Relaxed structures: MgGeN2

Biaxial strain was applied to MgGeN2 in the (001) plane. Positive strain is tensile. Indices refer to the conventional cell of the ordered crystal (Pna21). The atoms and the rest of the lattice relaxed, so that the only stress is the imposed one.

MgGeN2 (Pna21), relaxed in PBE (VASP):
{"group": "Pna2_1", "cell": {"a": 5.55, "b": 6.659, "c": 5.223}, "sites": [["Ge", "4a", 0.0737, 0.1258, 0.0074], ["Mg", "4a", 0.0851, 0.6234, 0.0003], ["N", "4a", 0.0604, 0.1073, 0.3674], ["N", "4a", 0.1002, 0.6431, 0.4049]]}

MgGeN2 (Pna21), relaxed in PBEsol+D3 (SIESTA):
{"group": "Pna2_1", "cell": {"a": 5.498, "b": 6.654, "c": 5.195}, "sites": [["Ge", "4a", 0.0728, 0.1258, 0.0073], ["Mg", "4a", 0.0834, 0.6231, 0.0004], ["N", "4a", 0.0603, 0.1082, 0.3684], ["N", "4a", 0.0992, 0.6427, 0.4038]]}

MgGeN2 (Pna21), -0.75% biaxial strain in the (001) plane, relaxed in PBE (VASP):
{"group": "Pna2_1", "cell": {"a": 5.508, "b": 6.609, "c": 5.246}, "sites": [["Ge", "4a", 0.0739, 0.1256, 0.008], ["Mg", "4a", 0.0848, 0.6235, 0.0019], ["N", "4a", 0.0609, 0.1077, 0.3662], ["N", "4a", 0.0996, 0.6428, 0.4039]]}

MgGeN2 (Pna21), -0.75% biaxial strain in the (001) plane, relaxed in PBEsol+D3 (SIESTA):
{"group": "Pna2_1", "cell": {"a": 5.457, "b": 6.604, "c": 5.219}, "sites": [["Ge", "4a", 0.0731, 0.1255, 0.008], ["Mg", "4a", 0.083, 0.6232, 0.0022], ["N", "4a", 0.0609, 0.1086, 0.3672], ["N", "4a", 0.0985, 0.6423, 0.4027]]}

MgGeN2 (Pna21), -1.5% biaxial strain in the (001) plane, relaxed in PBE (VASP):
{"group": "Pna2_1", "cell": {"a": 5.466, "b": 6.559, "c": 5.269}, "sites": [["Ge", "4a", 0.0741, 0.1253, 0.0086], ["Mg", "4a", 0.0846, 0.6237, 0.0036], ["N", "4a", 0.0613, 0.1082, 0.365], ["N", "4a", 0.099, 0.6424, 0.4028]]}

MgGeN2 (Pna21), -1.5% biaxial strain in the (001) plane, relaxed in PBEsol+D3 (SIESTA):
{"group": "Pna2_1", "cell": {"a": 5.416, "b": 6.554, "c": 5.243}, "sites": [["Ge", "4a", 0.0734, 0.1253, 0.0086], ["Mg", "4a", 0.0827, 0.6235, 0.004], ["N", "4a", 0.0615, 0.109, 0.3659], ["N", "4a", 0.0979, 0.6419, 0.4015]]}

MgGeN2 (Pna21), -2.25% biaxial strain in the (001) plane, relaxed in PBE (VASP):
{"group": "Pna2_1", "cell": {"a": 5.425, "b": 6.509, "c": 5.292}, "sites": [["Ge", "4a", 0.0744, 0.1251, 0.0091], ["Mg", "4a", 0.0845, 0.6239, 0.0053], ["N", "4a", 0.0618, 0.1086, 0.3638], ["N", "4a", 0.0984, 0.642, 0.4018]]}

MgGeN2 (Pna21), -2.25% biaxial strain in the (001) plane, relaxed in PBEsol+D3 (SIESTA):
{"group": "Pna2_1", "cell": {"a": 5.375, "b": 6.504, "c": 5.267}, "sites": [["Ge", "4a", 0.0735, 0.125, 0.0092], ["Mg", "4a", 0.0825, 0.6236, 0.0059], ["N", "4a", 0.0621, 0.1095, 0.3646], ["N", "4a", 0.0973, 0.6415, 0.4003]]}

MgGeN2 (Pna21), -2.25% biaxial strain in the (001) plane, other dimensions held, relaxed in PBE (VASP):
{"group": "Pna2_1", "cell": {"a": 5.425, "b": 6.509, "c": 5.223}, "sites": [["Ge", "4a", 0.0746, 0.1254, 0.0085], ["Mg", "4a", 0.0842, 0.6236, 0.0036], ["N", "4a", 0.0618, 0.1087, 0.3658], ["N", "4a", 0.0982, 0.6419, 0.4021]]}

MgGeN2 (Pna21), -2.25% biaxial strain in the (001) plane, other dimensions held, relaxed in PBEsol+D3 (SIESTA):
{"group": "Pna2_1", "cell": {"a": 5.375, "b": 6.504, "c": 5.195}, "sites": [["Ge", "4a", 0.0737, 0.1253, 0.0085], ["Mg", "4a", 0.0821, 0.6233, 0.004], ["N", "4a", 0.0621, 0.1096, 0.3668], ["N", "4a", 0.0972, 0.6414, 0.4007]]}
